Magnetic moments of Zr6Co7Al16 (Fm-3m)

The starting structure is Materials Project mp-1194423.

VASP relaxed the atoms and the lattice in PBE, with PBE PAW potentials (Al, Co, Zr_sv), a 520 eV cutoff, Gaussian smearing of 0.1 eV and 4×4×4 k-points along the computed cell's own vectors. The spins are collinear and spin–orbit coupling is left out, so no moment has an orbital part. An atom's moment is the part within a sphere round it, so the atoms' moments needn't add up to the cell's.

Computing times, on virtual CPUs of a shared Intel Xeon server
Method | k-points | Work | Runs | Total CPU time
PBE (VASP) | 4×4×4 | 1 cell of 29 atoms, relaxed | 4 | 4 h
A total includes any relaxation, mostly from another method's geometry, and further runs for band edges, spin states, other properties or references, whose cells and meshes can differ.

The PBE formation energy is against the pure elements, each relaxed by the same method, and has no fitted corrections. In a test on known compounds, such values lay typically 0.05 eV per atom from measured enthalpies, and over 0.18 in one case of ten. It doesn't show whether the crystal is stable against other compounds.

The crystal is cubic, Fm-3m (No. 225), with a = 12.045 Å. These and the sites are of the conventional cell, and the computed one has 29 atoms.

Element | Site | Position | Spin moment in PBE (μB)
Al | 32f | 0.1185, 0.1185, 0.1185 | 0.00
Al | 32f | 0.1652, 0.1652, 0.3348 | 0.00
Co | 4a | 0, 0, 0 | −0.05
Co | 24d | 0, 1/4, 1/4 | 0.16
Zr | 24e | 0, 0, 0.3058 | 0.09

Net spin moment of the 29-atom cell: PBE gives 1.91 μB
Formation energy: PBE gives −0.576 eV/atom
Volume: PBE gives 15.06 Å³ per atom

In PBE the state given has parallel spins, and no gap or one of under 0.1 eV. Its spins started with sizes of 2.5 μB on Co. The crystal was first relaxed from a start with parallel spins, and two other patterns of signs were then tried at that geometry. Both ended with much the same moments as the first. An order that wasn't tried may lie lower. The relaxation kept the symmetry of the atoms and their starting spins. Any distortions of under 0.02 Å were then averaged out.